Relaxed structures: Ca3SnO

Biaxial strain was applied to Ca3SnO in the (110) plane. Positive strain is tensile. The atoms and the rest of the lattice relaxed, so that the only stress is the imposed one.

Ca3SnO (Pm-3m), relaxed in optPBE-vdW (VASP):
{"group": "Pm-3m", "cell": {"a": 4.839}, "sites": [["Ca", "3c", 0, 0.5, 0.5], ["O", "1b", 0.5, 0.5, 0.5], ["Sn", "1a", 0, 0, 0]]}

Ca3SnO (Pm-3m), +0.75% biaxial strain in the (110) plane, relaxed in HSE06 (our DFT code):
{"group": "Cmmm", "cell": {"a": 6.809, "b": 6.878, "c": 4.864}, "sites": [["Ca", "2b", 0, 0.5, 0], ["Ca", "4f", 0.25, 0.25, 0.5], ["O", "2c", 0, 0.5, 0.5], ["Sn", "2a", 0, 0, 0]]}

Ca3SnO (Pm-3m), +0.75% biaxial strain in the (110) plane, relaxed in r2SCAN (our DFT code):
{"group": "Cmmm", "cell": {"a": 6.794, "b": 6.864, "c": 4.854}, "sites": [["Ca", "2b", 0, 0.5, 0], ["Ca", "4f", 0.25, 0.25, 0.5], ["O", "2c", 0, 0.5, 0.5], ["Sn", "2a", 0, 0, 0]]}

Ca3SnO (Pm-3m), +0.75% biaxial strain in the (110) plane, relaxed in optPBE-vdW (VASP):
{"group": "Cmmm", "cell": {"a": 6.821, "b": 6.895, "c": 4.875}, "sites": [["Ca", "2b", 0, 0.5, 0], ["Ca", "4f", 0.25, 0.25, 0.5], ["O", "2c", 0, 0.5, 0.5], ["Sn", "2a", 0, 0, 0]]}

Ca3SnO (Pm-3m), +0.75% biaxial strain in the (110) plane, relaxed in r2SCAN+D3(BJ) (our DFT code):
{"group": "Cmmm", "cell": {"a": 6.753, "b": 6.822, "c": 4.824}, "sites": [["Ca", "2b", 0, 0.5, 0], ["Ca", "4f", 0.25, 0.25, 0.5], ["O", "2c", 0, 0.5, 0.5], ["Sn", "2a", 0, 0, 0]]}

Ca3SnO (Pm-3m), +0.75% biaxial strain in the (110) plane, relaxed in r2SCAN0 (our DFT code):
{"group": "Cmmm", "cell": {"a": 6.785, "b": 6.854, "c": 4.846}, "sites": [["Ca", "2b", 0, 0.5, 0], ["Ca", "4f", 0.25, 0.25, 0.5], ["O", "2c", 0, 0.5, 0.5], ["Sn", "2a", 0, 0, 0]]}

Ca3SnO (Pm-3m), +0.75% biaxial strain in the (110) plane, relaxed in LDA (CP2K):
{"group": "Cmmm", "cell": {"a": 6.673, "b": 6.743, "c": 4.768}, "sites": [["Ca", "2b", 0, 0.5, 0], ["Ca", "4f", 0.25, 0.25, 0.5], ["O", "2c", 0, 0.5, 0.5], ["Sn", "2a", 0, 0, 0]]}

Ca3SnO (Pm-3m), +1.5% biaxial strain in the (110) plane, relaxed in HSE06 (our DFT code):
{"group": "Cmmm", "cell": {"a": 6.792, "b": 6.93, "c": 4.9}, "sites": [["Ca", "2b", 0, 0.5, 0], ["Ca", "4f", 0.25, 0.25, 0.5], ["O", "2c", 0, 0.5, 0.5], ["Sn", "2a", 0, 0, 0]]}

Ca3SnO (Pm-3m), +1.5% biaxial strain in the (110) plane, relaxed in r2SCAN (our DFT code):
{"group": "Cmmm", "cell": {"a": 6.777, "b": 6.915, "c": 4.89}, "sites": [["Ca", "2b", 0, 0.5, 0], ["Ca", "4f", 0.25, 0.25, 0.5], ["O", "2c", 0, 0.5, 0.5], ["Sn", "2a", 0, 0, 0]]}

Ca3SnO (Pm-3m), +1.5% biaxial strain in the (110) plane, relaxed in optPBE-vdW (VASP):
{"group": "Cmmm", "cell": {"a": 6.803, "b": 6.946, "c": 4.912}, "sites": [["Ca", "2b", 0, 0.5, 0], ["Ca", "4f", 0.25, 0.25, 0.5], ["O", "2c", 0, 0.5, 0.5], ["Sn", "2a", 0, 0, 0]]}

Ca3SnO (Pm-3m), +1.5% biaxial strain in the (110) plane, relaxed in r2SCAN+D3(BJ) (our DFT code):
{"group": "Cmmm", "cell": {"a": 6.735, "b": 6.873, "c": 4.86}, "sites": [["Ca", "2b", 0, 0.5, 0], ["Ca", "4f", 0.25, 0.25, 0.5], ["O", "2c", 0, 0.5, 0.5], ["Sn", "2a", 0, 0, 0]]}

Ca3SnO (Pm-3m), +1.5% biaxial strain in the (110) plane, relaxed in r2SCAN0 (our DFT code):
{"group": "Cmmm", "cell": {"a": 6.768, "b": 6.905, "c": 4.882}, "sites": [["Ca", "2b", 0, 0.5, 0], ["Ca", "4f", 0.25, 0.25, 0.5], ["O", "2c", 0, 0.5, 0.5], ["Sn", "2a", 0, 0, 0]]}

Ca3SnO (Pm-3m), +1.5% biaxial strain in the (110) plane, relaxed in LDA (CP2K):
{"group": "Cmmm", "cell": {"a": 6.654, "b": 6.793, "c": 4.803}, "sites": [["Ca", "2b", 0, 0.5, 0], ["Ca", "4f", 0.25, 0.25, 0.5], ["O", "2c", 0, 0.5, 0.5], ["Sn", "2a", 0, 0, 0]]}

Ca3SnO (Pm-3m), +2.25% biaxial strain in the (110) plane, relaxed in HSE06 (our DFT code):
{"group": "Cmmm", "cell": {"a": 6.776, "b": 6.981, "c": 4.936}, "sites": [["Ca", "2b", 0, 0.5, 0], ["Ca", "4f", 0.25, 0.25, 0.5], ["O", "2c", 0, 0.5, 0.5], ["Sn", "2a", 0, 0, 0]]}

Ca3SnO (Pm-3m), +2.25% biaxial strain in the (110) plane, relaxed in PBEsol (VASP):
{"group": "Cmmm", "cell": {"a": 6.7, "b": 6.911, "c": 4.886}, "sites": [["Ca", "2b", 0, 0.5, 0], ["Ca", "4f", 0.25, 0.25, 0.5], ["O", "2c", 0, 0.5, 0.5], ["Sn", "2a", 0, 0, 0]]}

Ca3SnO (Pm-3m), +2.25% biaxial strain in the (110) plane, relaxed in r2SCAN (our DFT code):
{"group": "Cmmm", "cell": {"a": 6.76, "b": 6.967, "c": 4.926}, "sites": [["Ca", "2b", 0, 0.5, 0], ["Ca", "4f", 0.25, 0.25, 0.5], ["O", "2c", 0, 0.5, 0.5], ["Sn", "2a", 0, 0, 0]]}

Ca3SnO (Pm-3m), +2.25% biaxial strain in the (110) plane, relaxed in optPBE-vdW (VASP):
{"group": "Cmmm", "cell": {"a": 6.785, "b": 6.997, "c": 4.948}, "sites": [["Ca", "2b", 0, 0.5, 0], ["Ca", "4f", 0.25, 0.25, 0.5], ["O", "2c", 0, 0.5, 0.5], ["Sn", "2a", 0, 0, 0]]}

Ca3SnO (Pm-3m), +2.25% biaxial strain in the (110) plane, relaxed in LDA (Quantum ESPRESSO):
{"group": "Cmmm", "cell": {"a": 6.591, "b": 6.801, "c": 4.809}, "sites": [["Ca", "2b", 0, 0.5, 0], ["Ca", "4f", 0.25, 0.25, 0.5], ["O", "2c", 0, 0.5, 0.5], ["Sn", "2a", 0, 0, 0]]}

Ca3SnO (Pm-3m), +2.25% biaxial strain in the (110) plane, relaxed in r2SCAN+D3(BJ) (our DFT code):
{"group": "Cmmm", "cell": {"a": 6.719, "b": 6.924, "c": 4.896}, "sites": [["Ca", "2b", 0, 0.5, 0], ["Ca", "4f", 0.25, 0.25, 0.5], ["O", "2c", 0, 0.5, 0.5], ["Sn", "2a", 0, 0, 0]]}

Ca3SnO (Pm-3m), +2.25% biaxial strain in the (110) plane, relaxed in r2SCAN0 (our DFT code):
{"group": "Cmmm", "cell": {"a": 6.752, "b": 6.956, "c": 4.918}, "sites": [["Ca", "2b", 0, 0.5, 0], ["Ca", "4f", 0.25, 0.25, 0.5], ["O", "2c", 0, 0.5, 0.5], ["Sn", "2a", 0, 0, 0]]}

Ca3SnO (Pm-3m), +2.25% biaxial strain in the (110) plane, other dimensions held, relaxed in HSE06 (our DFT code):
{"group": "Cmmm", "cell": {"a": 6.827, "b": 6.981, "c": 4.936}, "sites": [["Ca", "2b", 0, 0.5, 0], ["Ca", "4f", 0.25, 0.25, 0.5], ["O", "2c", 0, 0.5, 0.5], ["Sn", "2a", 0, 0, 0]]}

Ca3SnO (Pm-3m), +2.25% biaxial strain in the (110) plane, other dimensions held, relaxed in PBEsol (VASP):
{"group": "Cmmm", "cell": {"a": 6.758, "b": 6.911, "c": 4.886}, "sites": [["Ca", "2b", 0, 0.5, 0], ["Ca", "4f", 0.25, 0.25, 0.5], ["O", "2c", 0, 0.5, 0.5], ["Sn", "2a", 0, 0, 0]]}

Ca3SnO (Pm-3m), +2.25% biaxial strain in the (110) plane, other dimensions held, relaxed in r2SCAN (our DFT code):
{"group": "Cmmm", "cell": {"a": 6.813, "b": 6.967, "c": 4.926}, "sites": [["Ca", "2b", 0, 0.5, 0], ["Ca", "4f", 0.25, 0.25, 0.5], ["O", "2c", 0, 0.5, 0.5], ["Sn", "2a", 0, 0, 0]]}

Ca3SnO (Pm-3m), +2.25% biaxial strain in the (110) plane, other dimensions held, relaxed in optPBE-vdW (VASP):
{"group": "Cmmm", "cell": {"a": 6.843, "b": 6.997, "c": 4.948}, "sites": [["Ca", "2b", 0, 0.5, 0], ["Ca", "4f", 0.25, 0.25, 0.5], ["O", "2c", 0, 0.5, 0.5], ["Sn", "2a", 0, 0, 0]]}

Ca3SnO (Pm-3m), +2.25% biaxial strain in the (110) plane, other dimensions held, relaxed in r2SCAN+D3(BJ) (our DFT code):
{"group": "Cmmm", "cell": {"a": 6.771, "b": 6.924, "c": 4.896}, "sites": [["Ca", "2b", 0, 0.5, 0], ["Ca", "4f", 0.25, 0.25, 0.5], ["O", "2c", 0, 0.5, 0.5], ["Sn", "2a", 0, 0, 0]]}

Ca3SnO (Pm-3m), +2.25% biaxial strain in the (110) plane, other dimensions held, relaxed in r2SCAN0 (our DFT code):
{"group": "Cmmm", "cell": {"a": 6.803, "b": 6.956, "c": 4.918}, "sites": [["Ca", "2b", 0, 0.5, 0], ["Ca", "4f", 0.25, 0.25, 0.5], ["O", "2c", 0, 0.5, 0.5], ["Sn", "2a", 0, 0, 0]]}

Ca3SnO (Pm-3m), +2.25% biaxial strain in the (110) plane, other dimensions held, relaxed in LDA (CP2K):
{"group": "Cmmm", "cell": {"a": 6.692, "b": 6.843, "c": 4.839}, "sites": [["Ca", "2b", 0, 0.5, 0], ["Ca", "4f", 0.25, 0.25, 0.5], ["O", "2c", 0, 0.5, 0.5], ["Sn", "2a", 0, 0, 0]]}
